Relaxed structures: Al3As2Sb

Biaxial strain was applied to Al3As2Sb in the (001) plane. Positive strain is tensile. Indices refer to the conventional cell of the ordered crystal (I-4m2). The atoms and the rest of the lattice relaxed, so that the only stress is the imposed one.

Al3As2Sb (I-4m2), -1.5% biaxial strain in the (001) plane, relaxed in r2SCAN (VASP):
{"group": "I-4m2", "cell": {"a": 4.074, "c": 17.762}, "sites": [["Al", "2a", 0, 0, 0], ["Al", "4e", 0, 0, 0.3423], ["As", "4f", 0, 0.5, 0.0788], ["Sb", "2d", 0, 0.5, 0.75]]}

Al3As2Sb (I-4m2), -1.5% biaxial strain in the (001) plane, relaxed in PBEsol (Quantum ESPRESSO):
{"group": "I-4m2", "cell": {"a": 4.071, "c": 17.733}, "sites": [["Al", "2a", 0, 0, 0], ["Al", "4e", 0, 0, 0.3419], ["As", "4f", 0, 0.5, 0.079], ["Sb", "2d", 0, 0.5, 0.75]]}

Al3As2Sb (I-4m2), -3% biaxial strain in the (001) plane, relaxed in r2SCAN (VASP):
{"group": "I-4m2", "cell": {"a": 4.012, "c": 18.004}, "sites": [["Al", "2a", 0, 0, 0], ["Al", "4e", 0, 0, 0.3422], ["As", "4f", 0, 0.5, 0.0789], ["Sb", "2d", 0, 0.5, 0.75]]}

Al3As2Sb (I-4m2), -3% biaxial strain in the (001) plane, relaxed in PBEsol (Quantum ESPRESSO):
{"group": "I-4m2", "cell": {"a": 4.009, "c": 17.987}, "sites": [["Al", "2a", 0, 0, 0], ["Al", "4e", 0, 0, 0.3418], ["As", "4f", 0, 0.5, 0.0791], ["Sb", "2d", 0, 0.5, 0.75]]}

Al3As2Sb (I-4m2), -4.5% biaxial strain in the (001) plane, relaxed in r2SCAN (VASP):
{"group": "I-4m2", "cell": {"a": 3.95, "c": 18.24}, "sites": [["Al", "2a", 0, 0, 0], ["Al", "4e", 0, 0, 0.3421], ["As", "4f", 0, 0.5, 0.079], ["Sb", "2d", 0, 0.5, 0.75]]}

Al3As2Sb (I-4m2), -4.5% biaxial strain in the (001) plane, relaxed in PBEsol (Quantum ESPRESSO):
{"group": "I-4m2", "cell": {"a": 3.947, "c": 18.236}, "sites": [["Al", "2a", 0, 0, 0], ["Al", "4e", 0, 0, 0.3417], ["As", "4f", 0, 0.5, 0.0792], ["Sb", "2d", 0, 0.5, 0.75]]}

Al3As2Sb (I-4m2), -4.5% biaxial strain in the (001) plane, other dimensions held, relaxed in r2SCAN (VASP):
{"group": "I-4m2", "cell": {"a": 3.95, "c": 17.512}, "sites": [["Al", "2a", 0, 0, 0], ["Al", "4e", 0, 0, 0.3425], ["As", "4f", 0, 0.5, 0.0787], ["Sb", "2d", 0, 0.5, 0.75]]}

Al3As2Sb (I-4m2), -4.5% biaxial strain in the (001) plane, other dimensions held, relaxed in PBEsol (Quantum ESPRESSO):
{"group": "I-4m2", "cell": {"a": 3.947, "c": 17.469}, "sites": [["Al", "2a", 0, 0, 0], ["Al", "4e", 0, 0, 0.3421], ["As", "4f", 0, 0.5, 0.0789], ["Sb", "2d", 0, 0.5, 0.75]]}
